Relaxed structures: MgHgSe2

In MgHgSe2, a fraction x of the Se atoms was replaced by Te. Every composition used one cell of 8 atoms with 4 of these sites, and the atoms and the lattice relaxed.

MgHgSe2 (Cm), relaxed in LDA (SIESTA):
{"group": "Cm", "cell": {"a": 13.955, "b": 4.291, "c": 7.125, "beta": 101.07}, "sites": [["Hg", "2a", 0.2453, 0.5, 0.2168], ["Hg", "2a", 0.4993, 0, 0.533], ["Mg", "2a", 0.0032, 0, 0.018], ["Mg", "2a", 0.2555, 0, 0.732], ["Se", "2a", 0.0575, 0.5, 0.1975], ["Se", "2a", 0.0716, 0, 0.7124], ["Se", "2a", 0.3114, 0, 0.4142], ["Se", "2a", 0.3183, 0.5, 0.9062]]}

Mg2Hg2TeSe3 (Cm), relaxed in HSE06 (our DFT code):
{"group": "Cm", "cell": {"a": 14.507, "b": 4.397, "c": 7.503, "beta": 100.43}, "sites": [["Hg", "2a", 0.2465, 0.5, 0.2412], ["Hg", "2a", 0.4985, 0, 0.4908], ["Mg", "2a", 0.2653, 0, 0.7508], ["Mg", "2a", 0.4968, 0.5, 0.0158], ["Se", "2a", 0.0583, 0.5, 0.1739], ["Se", "2a", 0.3101, 0, 0.4306], ["Se", "2a", 0.3169, 0.5, 0.9291], ["Te", "2a", 0.0699, 0, 0.6979]]}

Mg2Hg2TeSe3 (Cm), relaxed in PBEsol (our DFT code):
{"group": "Cm", "cell": {"a": 14.425, "b": 4.386, "c": 7.443, "beta": 100.54}, "sites": [["Hg", "2a", 0.2464, 0.5, 0.2403], ["Hg", "2a", 0.4983, 0, 0.4921], ["Mg", "2a", 0.2657, 0, 0.7495], ["Mg", "2a", 0.4966, 0.5, 0.0183], ["Se", "2a", 0.0587, 0.5, 0.1754], ["Se", "2a", 0.3104, 0, 0.4276], ["Se", "2a", 0.3164, 0.5, 0.9283], ["Te", "2a", 0.0697, 0, 0.6986]]}

Mg2Hg2TeSe3 (Cm), relaxed in r2SCAN (our DFT code):
{"group": "Cm", "cell": {"a": 14.523, "b": 4.401, "c": 7.492, "beta": 100.54}, "sites": [["Hg", "2a", 0.2458, 0.5, 0.2399], ["Hg", "2a", 0.4984, 0, 0.4922], ["Mg", "2a", 0.2659, 0, 0.7506], ["Mg", "2a", 0.4967, 0.5, 0.0168], ["Se", "2a", 0.0576, 0.5, 0.1733], ["Se", "2a", 0.3099, 0, 0.4302], ["Se", "2a", 0.3174, 0.5, 0.9276], ["Te", "2a", 0.0707, 0, 0.6996]]}

MgHgTeSe (Cm), relaxed in PBEsol (our DFT code):
{"group": "Cm", "cell": {"a": 14.654, "b": 4.46, "c": 7.572, "beta": 100.72}, "sites": [["Hg", "2a", 0.0073, 0.5, 0.4886], ["Hg", "2a", 0.2425, 0.5, 0.2304], ["Mg", "2a", 0.2622, 0, 0.7701], ["Mg", "2a", 0.4954, 0.5, 0.0146], ["Se", "2a", 0.0568, 0.5, 0.1671], ["Se", "2a", 0.3168, 0.5, 0.9297], ["Te", "2a", 0.0695, 0, 0.6987], ["Te", "2a", 0.3119, 0, 0.4311]]}

MgHgTeSe (Cm), relaxed in LDA (SIESTA):
{"group": "Cm", "cell": {"a": 14.427, "b": 4.414, "c": 7.426, "beta": 100.51}, "sites": [["Hg", "2a", 0.0059, 0.5, 0.4951], ["Hg", "2a", 0.2433, 0.5, 0.221], ["Mg", "2a", 0.261, 0, 0.7657], ["Mg", "2a", 0.4966, 0.5, 0.024], ["Se", "2a", 0.0587, 0.5, 0.1739], ["Se", "2a", 0.318, 0.5, 0.9232], ["Te", "2a", 0.0682, 0, 0.7026], ["Te", "2a", 0.3107, 0, 0.4246]]}

Mg2Hg2Te3Se (Cm), relaxed in HSE06 (our DFT code):
{"group": "Cm", "cell": {"a": 15.01, "b": 4.54, "c": 7.785, "beta": 100.3}, "sites": [["Hg", "2a", 0.0072, 0.5, 0.4982], ["Hg", "2a", 0.252, 0.5, 0.2383], ["Mg", "2a", 0.259, 0, 0.7689], ["Mg", "2a", 0.4873, 0.5, 0.992], ["Se", "2a", 0.3128, 0.5, 0.9255], ["Te", "2a", 0.0597, 0.5, 0.1701], ["Te", "2a", 0.0698, 0, 0.6981], ["Te", "2a", 0.3146, 0, 0.4392]]}

Mg2Hg2Te3Se (Cm), relaxed in PBEsol (our DFT code):
{"group": "Cm", "cell": {"a": 14.933, "b": 4.524, "c": 7.717, "beta": 100.39}, "sites": [["Hg", "2a", 0.0073, 0.5, 0.4982], ["Hg", "2a", 0.2525, 0.5, 0.2384], ["Mg", "2a", 0.2589, 0, 0.7689], ["Mg", "2a", 0.4867, 0.5, 0.993], ["Se", "2a", 0.3119, 0.5, 0.9253], ["Te", "2a", 0.0605, 0.5, 0.1703], ["Te", "2a", 0.0693, 0, 0.6978], ["Te", "2a", 0.3152, 0, 0.4383]]}

Mg2Hg2Te3Se (Cm), relaxed in r2SCAN (our DFT code):
{"group": "Cm", "cell": {"a": 15.017, "b": 4.545, "c": 7.786, "beta": 100.36}, "sites": [["Hg", "2a", 0.0078, 0.5, 0.4984], ["Hg", "2a", 0.2517, 0.5, 0.2385], ["Mg", "2a", 0.2594, 0, 0.7696], ["Mg", "2a", 0.4867, 0.5, 0.9917], ["Se", "2a", 0.3128, 0.5, 0.924], ["Te", "2a", 0.059, 0.5, 0.1689], ["Te", "2a", 0.0703, 0, 0.6993], ["Te", "2a", 0.3147, 0, 0.4396]]}

MgHgTe2 (Cm), relaxed in PBEsol (our DFT code):
{"group": "Cm", "cell": {"a": 15.205, "b": 4.598, "c": 7.884, "beta": 100.22}, "sites": [["Hg", "2a", 0.0021, 0.5, 0.4994], ["Hg", "2a", 0.2514, 0.5, 0.2456], ["Mg", "2a", 0.0008, 0, 0.9999], ["Mg", "2a", 0.2515, 0, 0.7484], ["Te", "2a", 0.0628, 0.5, 0.1819], ["Te", "2a", 0.0654, 0, 0.6899], ["Te", "2a", 0.3138, 0, 0.4357], ["Te", "2a", 0.3146, 0.5, 0.9295]]}

MgHgTe2 (Cm), relaxed in r2SCAN (our DFT code):
{"group": "Cm", "cell": {"a": 15.307, "b": 4.629, "c": 7.942, "beta": 100.21}, "sites": [["Hg", "2a", 0.0022, 0.5, 0.4995], ["Hg", "2a", 0.2511, 0.5, 0.2449], ["Mg", "2a", 0.0006, 0, 0.9993], ["Mg", "2a", 0.2518, 0, 0.7493], ["Te", "2a", 0.0618, 0.5, 0.1799], ["Te", "2a", 0.0664, 0, 0.6918], ["Te", "2a", 0.3134, 0, 0.4372], ["Te", "2a", 0.3151, 0.5, 0.9282]]}

MgHgTe2 (Cm), relaxed in LDA (SIESTA):
{"group": "Cm", "cell": {"a": 14.952, "b": 4.53, "c": 7.763, "beta": 100.25}, "sites": [["Hg", "2a", 0.0018, 0.5, 0.5073], ["Hg", "2a", 0.2503, 0.5, 0.2405], ["Mg", "2a", 0.0011, 0, 0.0038], ["Mg", "2a", 0.2524, 0, 0.7418], ["Te", "2a", 0.0627, 0.5, 0.1888], ["Te", "2a", 0.0654, 0, 0.6928], ["Te", "2a", 0.3141, 0, 0.4285], ["Te", "2a", 0.3143, 0.5, 0.9266]]}
